Relaxed structures: InGa2AlP4

In InGa2AlP4, one In atom in 4 was replaced by Zn, Hg or Pb. All runs used one cell of 32 atoms, in which the atoms and the lattice relaxed.

InGa2AlP4 (Pm), relaxed in r2SCAN:
{"group": "Pm", "cell": {"a": 6.822, "b": 3.937, "c": 6.835, "beta": 109.38}, "sites": [["Al", "1a", 0.5005, 0, 0.4999], ["Ga", "1a", 0.0002, 0, 0.0003], ["Ga", "1b", 0.5, 0.5, 0.0009], ["In", "1b", 0.9992, 0.5, 0.5004], ["P", "1a", 0.1364, 0, 0.3636], ["P", "1a", 0.625, 0, 0.8749], ["P", "1b", 0.1299, 0.5, 0.89], ["P", "1b", 0.6089, 0.5, 0.37]]}

InGa2AlP4 (Pm), relaxed in r2SCAN+SOC:
{"group": "Pm", "cell": {"a": 6.821, "b": 3.936, "c": 6.834, "beta": 109.38}, "sites": [["Al", "1a", 0.5004, 0, 0.4999], ["Ga", "1a", 0.0002, 0, 0.0003], ["Ga", "1b", 0.5001, 0.5, 0.0008], ["In", "1b", 0.9992, 0.5, 0.5004], ["P", "1a", 0.1363, 0, 0.3636], ["P", "1a", 0.625, 0, 0.8749], ["P", "1b", 0.1299, 0.5, 0.89], ["P", "1b", 0.6089, 0.5, 0.37]]}

InGa2AlP4 (Pm), relaxed in HSE06:
{"group": "Pm", "cell": {"a": 6.83, "b": 3.94, "c": 6.841, "beta": 109.46}, "sites": [["Al", "1a", 0.5005, 0, 0.4999], ["Ga", "1a", 0.0001, 0, 0.0002], ["Ga", "1b", 0.4999, 0.5, 0.0005], ["In", "1b", 0.9992, 0.5, 0.5004], ["P", "1a", 0.1363, 0, 0.3644], ["P", "1a", 0.6249, 0, 0.8746], ["P", "1b", 0.1297, 0.5, 0.8895], ["P", "1b", 0.6093, 0.5, 0.3703]]}

Zn substituting for In in InGa2AlP4 (Pm), 1 in 4, relaxed in r2SCAN:
32
Lattice="-4.5177 0 -6.4065 6.7987 7.7965 -0.0156 6.7987 -7.7965 -0.0157" pbc="T T T"
Ga 2.257 -3.933 -6.39
Ga 9.055 0.035 -6.406
Ga -1.125 1.949 -6.412
P 1.152 -1.937 -5.719
P 1.151 1.949 -5.721
P 1.152 5.836 -5.719
P 4.539 -3.898 -5.622
P -2.259 0 -5.606
P 4.55 0.005 -5.63
P 7.932 1.949 -5.597
P 4.55 3.893 -5.63
Al 4.499 -3.93 -3.211
In 1.14 -1.977 -3.206
In 7.939 -1.922 -3.222
Al 4.58 0.007 -3.221
Al 11.297 0.032 -3.226
In 1.15 1.949 -3.214
Zn 7.969 1.949 -3.237
Al 4.58 3.891 -3.221
P 3.509 -1.938 -2.381
P 6.771 0.124 -2.401
P 3.508 1.949 -2.379
P 10.176 1.949 -2.426
P 6.771 3.775 -2.401
P 3.509 5.836 -2.381
P 6.678 -3.897 -2.332
P -0.121 -0.001 -2.316
Ga 6.813 0.007 -0.064
Ga 6.813 3.892 -0.064
Ga 3.401 -1.95 -0.012
Ga 10.2 -1.948 -0.028
Ga 10.22 1.949 -0.046

Zn substituting for In in InGa2AlP4 (Pm), 1 in 4, relaxed in PBEsol:
32
Lattice="-4.5033 -0.0001 -6.3901 6.776 7.7718 -0.0147 6.7757 -7.7716 -0.0148" pbc="T T T"
Ga 2.249 -3.923 -6.37
Ga 9.025 0.037 -6.384
Ga -1.123 1.943 -6.394
P 1.147 -1.932 -5.703
P 1.147 1.943 -5.706
P 1.148 5.818 -5.703
P 4.523 -3.884 -5.609
P -2.253 -0.001 -5.594
P 4.533 0.007 -5.618
P 7.904 1.943 -5.572
P 4.533 3.879 -5.618
Al 4.481 -3.92 -3.205
In 1.134 -1.97 -3.197
In 7.91 -1.916 -3.212
Al 4.566 0.005 -3.215
Al 11.257 0.035 -3.22
In 1.146 1.943 -3.206
Zn 7.945 1.943 -3.23
Al 4.566 3.881 -3.215
P 3.494 -1.933 -2.372
P 6.755 0.131 -2.397
P 3.495 1.943 -2.37
P 10.132 1.943 -2.416
P 6.755 3.756 -2.397
P 3.494 5.819 -2.372
P 6.657 -3.885 -2.323
P -0.119 -0.001 -2.308
Ga 6.79 0.005 -0.064
Ga 6.79 3.881 -0.064
Ga 3.389 -1.945 -0.01
Ga 10.165 -1.941 -0.025
Ga 10.188 1.943 -0.044

Zn substituting for In in InGa2AlP4 (Pm), 1 in 4, relaxed in r2SCAN+SOC:
32
Lattice="-4.5166 0 -6.4059 6.7969 7.797 -0.0155 6.7969 -7.797 -0.0155" pbc="T T T"
Ga 2.256 -3.933 -6.389
Ga 9.053 0.035 -6.405
Ga -1.125 1.949 -6.411
P 1.151 -1.938 -5.718
P 1.151 1.949 -5.72
P 1.151 5.836 -5.718
P 4.538 -3.898 -5.621
P -2.259 0 -5.606
P 4.548 0.005 -5.629
P 7.93 1.949 -5.597
P 4.548 3.894 -5.629
Al 4.497 -3.93 -3.21
In 1.139 -1.977 -3.206
In 7.936 -1.922 -3.221
Al 4.579 0.007 -3.22
Al 11.294 0.032 -3.226
In 1.149 1.949 -3.213
Zn 7.966 1.949 -3.237
Al 4.579 3.892 -3.22
P 3.508 -1.938 -2.381
P 6.77 0.123 -2.401
P 3.507 1.949 -2.378
P 10.174 1.949 -2.425
P 6.77 3.775 -2.401
P 3.508 5.837 -2.381
P 6.677 -3.897 -2.332
P -0.12 -0.001 -2.317
Ga 6.811 0.006 -0.064
Ga 6.811 3.892 -0.064
Ga 3.4 -1.95 -0.012
Ga 10.197 -1.949 -0.028
Ga 10.217 1.949 -0.045

Zn substituting for In in InGa2AlP4 (Pm), 1 in 4, relaxed in HSE06:
32
Lattice="-4.5305 0 -6.4039 6.8148 7.8186 -0.0133 6.8147 -7.8186 -0.0133" pbc="T T T"
Ga 2.264 -3.942 -6.386
Ga 9.079 0.033 -6.4
Ga -1.13 1.955 -6.408
P 1.15 -1.946 -5.714
P 1.15 1.955 -5.716
P 1.15 5.855 -5.714
P 4.549 -3.909 -5.614
P -2.266 0 -5.6
P 4.557 0.005 -5.623
P 7.949 1.955 -5.603
P 4.557 3.904 -5.623
Al 4.513 -3.94 -3.203
In 1.14 -1.984 -3.201
In 7.955 -1.925 -3.215
Al 4.585 0.006 -3.214
Al 11.328 0.031 -3.216
In 1.149 1.955 -3.209
Zn 7.989 1.955 -3.228
Al 4.585 3.903 -3.214
P 3.513 -1.946 -2.384
P 6.779 0.114 -2.4
P 3.512 1.955 -2.382
P 10.214 1.955 -2.423
P 6.779 3.796 -2.4
P 3.513 5.855 -2.384
P 6.7 -3.906 -2.337
P -0.114 -0.004 -2.324
Ga 6.829 0.006 -0.058
Ga 6.829 3.904 -0.058
Ga 3.406 -1.956 -0.009
Ga 10.221 -1.954 -0.022
Ga 10.245 1.955 -0.041

Hg substituting for In in InGa2AlP4 (Pm), 1 in 4, relaxed in r2SCAN:
32
Lattice="-4.5397 0 -6.4409 6.8332 7.8309 -0.0167 6.8332 -7.8309 -0.0167" pbc="T T T"
P 1.16 -5.873 -5.749
P 4.565 -3.914 -5.66
P 1.151 -1.968 -5.742
P 4.568 0.004 -5.653
P 1.15 1.958 -5.741
P 4.568 3.912 -5.653
P 1.151 5.884 -5.742
P -2.268 -0.001 -5.644
Hg 8.025 1.958 -3.269
Al 4.558 -7.821 -3.24
Al 4.558 -3.926 -3.24
In 1.155 -2.003 -3.23
In 7.988 -1.912 -3.247
Al 4.563 -0.004 -3.232
In 1.156 1.958 -3.231
Al 4.563 3.919 -3.232
P 3.532 -5.873 -2.392
P 6.741 -3.898 -2.376
P 3.516 -1.967 -2.39
P -0.092 -0.017 -2.359
P 3.517 1.958 -2.389
P 3.516 5.883 -2.39
P 6.724 0.031 -2.349
P 6.724 3.885 -2.349
Ga 6.827 -7.818 -0.027
Ga 6.827 -3.928 -0.027
Ga 3.416 -1.963 -0.011
Ga 10.249 -1.953 -0.028
Ga 6.83 -0.004 -0.019
Ga 3.413 1.958 -0.01
Ga 10.26 1.958 -0.036
Ga 6.83 3.919 -0.019

Hg substituting for In in InGa2AlP4 (Pm), 1 in 4, relaxed in PBEsol:
32
Lattice="-4.5244 0 -6.425 6.8077 7.807 -0.0149 6.8077 -7.807 -0.0149" pbc="T T T"
P 1.153 -5.855 -5.724
P 1.145 -1.962 -5.725
P 1.146 1.952 -5.724
P 1.145 5.866 -5.725
P 4.546 -3.902 -5.648
P -2.261 -0.001 -5.633
P 4.55 0.004 -5.639
P 4.55 3.899 -5.639
Hg 7.993 1.952 -3.261
Al 4.537 -7.794 -3.235
Al 4.537 -3.916 -3.235
In 1.149 -1.997 -3.222
In 7.957 -1.906 -3.236
Al 4.545 -0.006 -3.226
In 1.152 1.952 -3.223
Al 4.545 3.909 -3.226
P 3.507 -5.855 -2.383
P 6.717 -3.887 -2.367
P 3.501 -1.962 -2.38
P -0.091 -0.017 -2.352
P 3.504 1.952 -2.38
P 3.501 5.865 -2.38
P 6.706 0.038 -2.342
P 6.706 3.865 -2.342
Ga 6.801 -7.793 -0.024
Ga 6.801 -3.918 -0.024
Ga 3.402 -1.957 -0.008
Ga 10.21 -1.946 -0.023
Ga 6.806 -0.005 -0.015
Ga 3.4 1.952 -0.007
Ga 10.222 1.952 -0.033
Ga 6.806 3.908 -0.015

Hg substituting for In in InGa2AlP4 (Pm), 1 in 4, relaxed in r2SCAN+SOC:
32
Lattice="-4.5367 0 -6.4364 6.8315 7.8278 -0.0186 6.8315 -7.8278 -0.0186" pbc="T T T"
P 1.161 -5.871 -5.741
P 4.566 -3.913 -5.658
P 1.152 -1.966 -5.74
P 4.568 0.003 -5.651
P 1.152 1.957 -5.738
P 4.568 3.91 -5.651
P 1.152 5.88 -5.74
P -2.266 -0.001 -5.64
Hg 8.022 1.957 -3.27
Al 4.556 -7.818 -3.239
Al 4.556 -3.924 -3.239
In 1.156 -2.001 -3.229
In 7.987 -1.913 -3.248
Al 4.564 -0.002 -3.232
In 1.156 1.957 -3.229
Al 4.564 3.916 -3.232
P 3.524 -5.871 -2.394
P 6.739 -3.897 -2.375
P 3.516 -1.965 -2.39
P -0.093 -0.017 -2.356
P 6.728 0.036 -2.353
P 3.517 1.957 -2.39
P 6.728 3.878 -2.353
P 3.516 5.879 -2.39
Ga 6.825 -7.815 -0.027
Ga 6.825 -3.927 -0.027
Ga 3.415 -1.962 -0.012
Ga 10.247 -1.952 -0.03
Ga 6.829 -0.002 -0.022
Ga 3.412 1.957 -0.01
Ga 10.256 1.957 -0.038
Ga 6.829 3.916 -0.022

Hg substituting for In in InGa2AlP4 (Pm), 1 in 4, relaxed in HSE06:
32
Lattice="-4.5409 0 -6.4279 6.8556 7.8343 -0.0311 6.8556 -7.8343 -0.0311" pbc="T T T"
P 1.178 -5.876 -5.752
P 4.597 -3.915 -5.661
P 1.165 -1.972 -5.739
P 4.591 0.002 -5.658
P 1.165 1.959 -5.738
P 4.591 3.915 -5.658
P 1.165 5.889 -5.739
P -2.259 -0.002 -5.63
In 8.022 -1.91 -3.264
Hg 8.056 1.959 -3.285
Al 4.585 -7.827 -3.242
Al 4.585 -3.924 -3.242
In 1.166 -2.007 -3.233
Al 4.577 -0.002 -3.239
In 1.163 1.959 -3.232
Al 4.577 3.919 -3.239
P 3.556 -5.876 -2.404
P 6.776 -3.896 -2.389
P 3.531 -1.968 -2.401
P -0.08 -0.021 -2.358
P 6.747 0.033 -2.369
P 3.528 1.959 -2.401
P 6.747 3.884 -2.369
P 3.531 5.885 -2.401
Ga 10.284 1.959 -0.052
Ga 6.859 -3.926 -0.04
Ga 3.426 -1.965 -0.018
Ga 10.282 -1.952 -0.049
Ga 0.004 0.009 -0.009
Ga 6.851 -0.004 -0.035
Ga 3.425 1.959 -0.015
Ga 6.851 3.921 -0.035

Pb substituting for In in InGa2AlP4 (Pm), 1 in 4, relaxed in r2SCAN:
32
Lattice="-4.5952 0 -6.4847 6.8707 7.8936 0.0155 6.87 -7.893 0.016" pbc="T T T"
Ga -1.17 -1.972 -6.469
Ga 5.701 -1.975 -6.453
Ga -1.17 1.973 -6.469
Ga 2.252 3.947 -6.45
Ga 2.252 0 -6.45
Ga 5.656 1.974 -6.422
P 1.089 -5.919 -5.934
P 1.118 -1.985 -5.766
P 1.114 1.974 -5.757
P 1.119 5.932 -5.767
P -2.32 0.004 -5.66
P 4.55 -3.95 -5.644
P 4.539 -0.009 -5.64
P 4.539 3.956 -5.64
In 1.169 -2 -3.251
Pb 8.096 1.973 -3.279
Al 4.61 -3.929 -3.213
In 8.04 -1.946 -3.235
Al -2.26 -0.017 -3.229
Al 4.546 0 -3.216
In 1.153 1.973 -3.238
Al 4.547 3.948 -3.216
P 6.798 -3.922 -2.367
P 3.531 -1.984 -2.374
P -0.072 -0.024 -2.383
P 3.521 1.974 -2.375
P 3.532 5.931 -2.375
P 3.683 -5.92 -2.291
P 6.716 -0.032 -2.313
P 6.716 3.979 -2.313
Ga 6.871 -3.928 -0.023
Ga 0.001 -0.019 -0.039

Pb substituting for In in InGa2AlP4 (Pm), 1 in 4, relaxed in PBEsol:
32
Lattice="-4.5775 0 -6.4668 6.8418 7.8628 0.0172 6.841 -7.8621 0.0178" pbc="T T T"
Ga -1.166 1.966 -6.45
Ga -1.166 -1.959 -6.449
Ga 5.675 -1.971 -6.432
Ga 2.242 0.004 -6.43
Ga 5.611 1.966 -6.384
Ga 2.242 3.928 -6.43
P 1.071 -5.896 -5.927
P 1.11 -1.972 -5.753
P 1.11 5.905 -5.754
P 1.105 1.966 -5.739
P 4.526 -3.937 -5.627
P -2.315 0.007 -5.644
P 4.516 -0.016 -5.621
P 4.516 3.948 -5.621
Pb 8.081 1.966 -3.286
Al 4.583 -3.912 -3.204
In 1.17 -1.99 -3.247
In 8.011 -1.941 -3.229
Al -2.258 -0.018 -3.222
Al 4.528 0.002 -3.206
In 1.15 1.966 -3.231
Al 4.528 3.929 -3.206
P 6.768 -3.907 -2.358
P 3.517 -1.972 -2.36
P -0.073 -0.024 -2.375
P 3.505 1.966 -2.362
P 3.518 5.904 -2.361
P 3.664 -5.896 -2.264
P 6.702 -0.021 -2.31
P 6.702 3.952 -2.31
Ga 6.84 -3.909 -0.018
Ga -0.001 -0.022 -0.036

Pb substituting for In in InGa2AlP4 (Pm), 1 in 4, relaxed in r2SCAN+SOC:
32
Lattice="-4.5927 0 -6.4801 6.8672 7.8896 0.0154 6.8671 -7.8895 0.0154" pbc="T T T"
Ga -1.169 -1.97 -6.465
Ga -1.169 1.972 -6.465
Ga 5.698 -1.975 -6.449
Ga 2.252 0.001 -6.447
Ga 5.653 1.972 -6.416
Ga 2.252 3.944 -6.447
P 1.088 -5.917 -5.925
P 1.118 -1.983 -5.764
P 1.114 1.972 -5.753
P 1.118 5.928 -5.764
P -2.319 0.004 -5.656
P 4.548 -3.949 -5.64
P 4.537 -0.01 -5.638
P 4.537 3.955 -5.638
Pb 8.092 1.972 -3.275
Al 4.607 -3.928 -3.211
In 1.17 -1.998 -3.249
In 8.037 -1.947 -3.234
Al -2.26 -0.017 -3.226
Al 4.544 0 -3.215
In 1.152 1.972 -3.236
Al 4.545 3.945 -3.215
P 6.794 -3.921 -2.365
P 3.53 -1.982 -2.373
P -0.073 -0.024 -2.381
P 3.519 1.972 -2.374
P 3.53 5.927 -2.373
P 3.679 -5.917 -2.289
P 6.716 -0.03 -2.315
P 6.716 3.974 -2.315
Ga 6.868 -3.926 -0.021
Ga 0 -0.019 -0.037

Pb substituting for In in InGa2AlP4 (Pm), 1 in 4, relaxed in HSE06:
32
Lattice="-4.5839 0 -6.4836 6.8696 7.8894 0.0044 6.8694 -7.8893 0.0045" pbc="T T T"
Ga -1.16 -1.972 -6.477
Ga 5.71 -1.972 -6.472
Ga 2.26 -0.003 -6.462
Ga -1.16 1.972 -6.476
Ga 2.26 3.948 -6.462
Ga 5.669 1.972 -6.44
P 1.106 -5.917 -5.944
P 1.128 -1.988 -5.767
P 1.124 1.972 -5.758
P 1.128 5.933 -5.767
P 4.559 -3.947 -5.654
P -2.31 0.003 -5.659
P 4.547 -0.01 -5.648
P 4.547 3.955 -5.648
In 1.169 -2.009 -3.254
Pb 8.105 1.972 -3.292
Al 4.618 -3.93 -3.223
In 8.039 -1.935 -3.25
Al -2.251 -0.015 -3.227
Al 4.547 -0.004 -3.224
In 1.154 1.972 -3.243
Al 4.547 3.949 -3.224
P 6.81 -3.916 -2.388
P 3.529 -1.988 -2.386
P -0.06 -0.028 -2.393
P 3.52 1.972 -2.386
P 3.529 5.933 -2.386
P 3.705 -5.917 -2.299
P 6.714 -0.031 -2.327
P 6.714 3.975 -2.327
Ga 6.871 -3.928 -0.04
Ga 0.001 -0.017 -0.044
